Relaxed structures: Cs2PbSnI6

Biaxial strain was applied to Cs2PbSnI6 in the (001) plane. Positive strain is tensile. The atoms and the rest of the lattice relaxed, so that the only stress is the imposed one.

Cs2PbSnI6 (P4/m), unstable to distortion according to a learned potential, relaxed in PBEsol (GPAW):
{"group": "P4/m", "cell": {"a": 8.56, "c": 6.318}, "sites": [["Cs", "2e", 0, 0.5, 0], ["I", "1a", 0, 0, 0], ["I", "1c", 0.5, 0.5, 0], ["I", "4k", 0.1834, 0.3115, 0.5], ["Pb", "1d", 0.5, 0.5, 0.5], ["Sn", "1b", 0, 0, 0.5]]}

Cs2PbSnI6 (P4/m), -1.2% biaxial strain in the (001) plane, relaxed in PBEsol (GPAW):
{"group": "P4/m", "cell": {"a": 8.457, "c": 6.354}, "sites": [["Cs", "2e", 0, 0.5, 0], ["I", "1a", 0, 0, 0], ["I", "1c", 0.5, 0.5, 0], ["I", "4k", 0.1784, 0.3166, 0.5], ["Pb", "1d", 0.5, 0.5, 0.5], ["Sn", "1b", 0, 0, 0.5]]}

Cs2PbSnI6 (P4/m), -2.4% biaxial strain in the (001) plane, relaxed in PBEsol (GPAW):
{"group": "P4/m", "cell": {"a": 8.354, "c": 6.392}, "sites": [["Cs", "2e", 0, 0.5, 0], ["I", "1a", 0, 0, 0], ["I", "1c", 0.5, 0.5, 0], ["I", "4k", 0.1739, 0.321, 0.5], ["Pb", "1d", 0.5, 0.5, 0.5], ["Sn", "1b", 0, 0, 0.5]]}

Cs2PbSnI6 (P4/m), -3.6% biaxial strain in the (001) plane, relaxed in PBEsol (GPAW):
{"group": "P4/m", "cell": {"a": 8.252, "c": 6.429}, "sites": [["Cs", "2e", 0, 0.5, 0], ["I", "1a", 0, 0, 0], ["I", "1c", 0.5, 0.5, 0], ["I", "4k", 0.17, 0.3249, 0.5], ["Pb", "1d", 0.5, 0.5, 0.5], ["Sn", "1b", 0, 0, 0.5]]}

Cs2PbSnI6 (P4/m), -3.6% biaxial strain in the (001) plane, other dimensions held, relaxed in PBEsol (GPAW):
{"group": "P4/m", "cell": {"a": 8.252, "c": 6.318}, "sites": [["Cs", "2e", 0, 0.5, 0], ["I", "1a", 0, 0, 0], ["I", "1c", 0.5, 0.5, 0], ["I", "4k", 0.1717, 0.3232, 0.5], ["Pb", "1d", 0.5, 0.5, 0.5], ["Sn", "1b", 0, 0, 0.5]]}
